Ni8AgAl3 (P-6m2)

Ni8AgAl3 was built from Ni8AgIn3 (P-6m2; itself made from Ni2In by substitution) by replacing In by Al.

How was it computed?
PBEsol: plane-wave DFT (VASP), gave the structure
PET-OMat-S: machine-learned potential, relaxed for itself
HLE17: meta-GGA DFT (VASP), at the PBEsol geometry

Computing times, on virtual CPUs of a shared Intel Xeon server
Method | k-points | One run
PBEsol (VASP) | 8×8×3 | 3.6 min on 1 CPU
r2SCAN (VASP) | 8×8×3 | 4.8 min on 2 CPUs
HLE17 (VASP) | 8×8×3 | 4.6 min on 2 CPUs
PET-OMat-S | n/a | under 1 s on 1 CPU
One run is the wall time to compute the 12-atom cell from scratch, at fixed geometry with those k-points, plus any analysis of its bands, orbitals and charges, which differs between methods.

A machine-learned potential finds that this structure, once disturbed, distorts and gains at least 67 meV per atom. The properties listed below are for a state with no moment on Ni. HLE17 is the meta-GGA TPSS with its exchange raised by a quarter and its correlation halved, for band gaps. The density of states is a broadened average over interpolated bands, and can be 20% or more from the value at the Fermi level itself. A review of the runs doubts the density of states, as the average over energy may be far from the value at the Fermi level itself, and can even change the other way.

What does the calculation predict?
Method | Formation energy (eV/atom) | Volume per atom (Å³) | Bulk modulus (GPa) | Density of states within 0.4 eV of E_F (states/eV per atom)
PBEsol | −0.255 | 11.65 | n/a | 0.90
PET-OMat-S | −0.249 | 12.04 | 164 | n/a
HLE17 | n/a | n/a | n/a | 0.61

It has no band gap in PBEsol, and the states at the Fermi level are mainly Ni d.

What is known of its stability?
At 0 K, PET-OMat-S finds it unstable, with imaginary vibration at the zone centre (down to 108i cm⁻¹).

Where are the atoms?
data_Ni8AgAl3
_symmetry_space_group_name_H-M 'P-6m2'
_symmetry_Int_Tables_number 187
_cell_length_a 4.058
_cell_length_b 4.058
_cell_length_c 9.803
_cell_angle_alpha 90
_cell_angle_beta 90
_cell_angle_gamma 120
loop_
_atom_site_label
_atom_site_fract_x
_atom_site_fract_y
_atom_site_fract_z
Ni1 0.6667 0.3333 0.1244
Ni2 0.6667 0.3333 0.3716
Ni3 0.3333 0.6667 0
Ni4 0 0 0.2422
Ni5 0.3333 0.6667 0.5
Ag1 0 0 0.5
Al1 0.3333 0.6667 0.2516
Al2 0 0 0